Relaxed structures: TiWRu2

In TiWRu2, every W atom was replaced by Mo or Ta. Each began in the structure of TiWRu2, and the atoms and the lattice relaxed within its symmetry.

TiWRu2 (P4/mmm), unstable to distortion according to a learned potential, relaxed in PBE (VASP):
{"group": "P4/mmm", "cell": {"a": 2.985, "c": 6.633}, "sites": [["Ru", "2h", 0.5, 0.5, 0.2665], ["Ti", "1b", 0, 0, 0.5], ["W", "1a", 0, 0, 0]]}

TiMoRu2 (P4/mmm), unstable to distortion according to a learned potential, relaxed in PBE (VASP):
{"group": "P4/mmm", "cell": {"a": 2.99, "c": 6.588}, "sites": [["Mo", "1a", 0, 0, 0], ["Ru", "2h", 0.5, 0.5, 0.2672], ["Ti", "1b", 0, 0, 0.5]]}

TiTaRu2 (P4/mmm), relaxed in PBE (VASP):
{"group": "P4/mmm", "cell": {"a": 3.097, "c": 6.364}, "sites": [["Ru", "2h", 0.5, 0.5, 0.2595], ["Ta", "1a", 0, 0, 0], ["Ti", "1b", 0, 0, 0.5]]}

TiTaRu2 (P4/mmm), relaxed in WC (GPAW):
{"group": "P4/mmm", "cell": {"a": 3.074, "c": 6.296}, "sites": [["Ru", "2h", 0.5, 0.5, 0.26], ["Ta", "1a", 0, 0, 0], ["Ti", "1b", 0, 0, 0.5]]}

TiTaRu2 (P4/mmm), held on the lattice of TiWRu2, relaxed in PBE (VASP):
{"group": "P4/mmm", "cell": {"a": 2.985, "c": 6.633}, "sites": [["Ru", "2h", 0.5, 0.5, 0.2645], ["Ta", "1a", 0, 0, 0], ["Ti", "1b", 0, 0, 0.5]]}

TiTaRu2 (P4/mmm), held on the lattice of TiWRu2, relaxed in WC (GPAW):
{"group": "P4/mmm", "cell": {"a": 2.959, "c": 6.582}, "sites": [["Ru", "2h", 0.5, 0.5, 0.2651], ["Ta", "1a", 0, 0, 0], ["Ti", "1b", 0, 0, 0.5]]}

TiTaRu2 (P4/mmm), held on the lattice of TiWRu2, relaxed in r2SCAN (VASP):
{"group": "P4/mmm", "cell": {"a": 2.973, "c": 6.568}, "sites": [["Ru", "2h", 0.5, 0.5, 0.2643], ["Ta", "1a", 0, 0, 0], ["Ti", "1b", 0, 0, 0.5]]}
